Trigonal Na4LiF5 from first principles

The starting structure is that of NaF (Fm-3m), with 1/5 of the Na replaced by Li in one ordered arrangement.

Quantum ESPRESSO relaxed the cell in PBEsol, with GBRV 1.5 ultrasoft PBEsol pseudopotentials, cutoffs of 45 Ry for the orbitals and 360 Ry for the density, and Gaussian smearing of 0.02 eV. That geometry also served for SCAN (VASP). A copy was also relaxed with the machine-learned potential SevenNet-l3i5.

Computing times, on virtual CPUs of a shared server
Method | k-points | One run
PBEsol (Quantum ESPRESSO) | 8×8×8 | 3.4 min on 1 CPU
SCAN (VASP) | 8×8×8 | not given
SevenNet-l3i5 | n/a | under 1 s on 1 CPU
One run is the wall time to compute the 10-atom cell from scratch, at fixed geometry with those k-points, plus any analysis of its bands, orbitals and charges, which differs between methods.

Band gap (eV): PBEsol gives 6.33, SCAN gives 7.23
Formation energy (eV/atom): PBEsol gives −2.726, SevenNet-l3i5 gives −2.779
Volume per atom (Å³): PBEsol gives 11.62, SevenNet-l3i5 gives 12.04
Bulk modulus (GPa): SevenNet-l3i5 gives 47
Harmonic-mean electron mass (m_e): PBEsol gives 0.613

In PBEsol the gap is nearly direct; the valence edge is mainly F p; the conduction edge is mainly Na s and F s.

At 0 K, SevenNet-l3i5 finds no imaginary vibration in a supercell of 40 atoms.

Trigonal, R-3m (No. 166, hexagonal axes), with a = 3.196 Å, c = 39.410 Å
Li 3b (0, 0, 1/2)
F 3a (0, 0, 0), 6c (0, 0, 0.4027), 6c (0, 0, 0.1946)
Na 6c (0, 0, 0.2986), 6c (0, 0, 0.1041)

Na has 6 F at 2.30 Å; Li has 6 F at 2.15 Å.